TiReFeIr (P4mm)

TiReFeIr was modelled from TiReFeCo (P4mm; itself made from CoFe by substitution) by replacing Co by Ir.

Structure relaxed by LDA in the program VASP. Also run on that structure: TPSS (VASP) and PBEsol (Quantum ESPRESSO).

Computing times, on virtual CPUs of a shared server
Method | k-points | One run
LDA (VASP) | 12×12×6 | not given
PBEsol (Quantum ESPRESSO) | 12×12×6 | 4.7 min on 2 CPUs
TPSS (VASP) | 12×12×6 | not given
One run is the wall time to compute the 4-atom cell from scratch, at fixed geometry with those k-points, plus any analysis of its bands, orbitals and charges, which differs between methods.

A machine-learned potential finds that this structure, once disturbed, distorts and gains at least 7 meV per atom. The density of states is a broadened average over interpolated bands, and can be 20% or more from the value at the Fermi level itself. The Fermi velocity is from interpolated bands, which at times puts it 10 to 20% too low. Bulk TiReFeIr was computed with parallel spins. At its relaxed geometry under LDA, the lower of two antiparallel starts ends within 15 meV per magnetic atom, so the true order is left open.

The crystal is tetragonal (P4mm). Its primitive cell in extended XYZ format, in Å:
4
Lattice="2.8944 0 0 0 2.8944 0 0 0 6.3316" pbc="T T T"
Ti 1.447 1.447 1.355
Fe 0 0 0.192
Ir 1.447 1.447 4.804
Re 0 0 3.147

Property | LDA | TPSS | PBEsol
Formation energy (eV/atom) | −0.146 | n/a | n/a
Spin moment per atom (μB) | 0.24 | 0.39 | 0.38
Volume per atom (Å³) | 13.26 | n/a | n/a
Density of states at E_F (states/eV per atom) | 0.91 | 0.66 | 0.71
Mean Fermi velocity (10⁵ m/s) | 2.3 | 3.1 | 2.9

It has no band gap in LDA, and the states at the Fermi level are mainly Fe d and Ir d. In Quantum ESPRESSO, LDA gives a spin moment per atom of 0.32 μB and a density of states at E_F of 0.83 states/eV per atom. The machine-learned potential MACE-MPA-0 has no result, as it relaxes the crystal to another structure.